Ti2CoNiSi2 (Amm2)

The starting structure is that of TiCoSi (P-62m), with half of the Co replaced by Ni in one ordered arrangement.

Structure relaxed by PBEsol in a DFT program. Relaxed separately: the machine-learned potential MACE-MPA-0.

Computing times, on virtual CPUs of a shared Intel Xeon (Granite Rapids) server
Method | k-points | One run
PBEsol | 5×7×7 | 4.1 min on 2 CPUs
MACE-MPA-0 | n/a | under 1 s on 1 CPU
One run is the wall time to compute the 18-atom cell from scratch, at fixed geometry with those k-points, plus any analysis of its bands, orbitals and charges, which differs between methods.

The density of states is a broadened average over interpolated bands, and can be 20% or more from the value at the Fermi level itself. The properties listed below are for a state with no moment on Co or Ni.

The crystal is orthorhombic (Amm2). Its primitive cell in extended XYZ format, in Å:
18
Lattice="7.3195 0 0 0 2.9974 -5.1978 0 2.9974 5.1978" pbc="T T T"
Si 0 3.012 -1.737
Si 0 3.012 1.737
Si 5.486 5.991 0
Si 3.66 2.984 -1.727
Si 3.66 2.984 1.727
Si 1.834 5.991 0
Ti 5.47 1.716 -2.972
Ti 5.502 2.571 0
Ti 5.47 1.716 2.972
Ti 1.85 1.716 -2.972
Ti 1.817 2.571 0
Ti 1.85 1.716 2.972
Co 0 4.525 0
Co 3.66 3.72 3.925
Co 3.66 3.72 -3.925
Ni 0 0.74 -1.268
Ni 0 0.74 1.268
Ni 3.66 4.529 0

At 0 K, MACE-MPA-0 finds it unstable, with imaginary vibration in a supercell of 72 atoms (down to 48i cm⁻¹).

Property | Method and value
Formation energy (eV/atom) | PBEsol gives −0.867, MACE-MPA-0 gives −0.800
Volume per atom (Å³) | PBEsol gives 12.67, MACE-MPA-0 gives 13.05
Bulk modulus (GPa) | MACE-MPA-0 gives 181
Density of states within 0.4 eV of E_F (states/eV per atom) | PBEsol gives 0.72

It has no band gap in PBEsol, and the states at the Fermi level are mainly Ti d and Co d.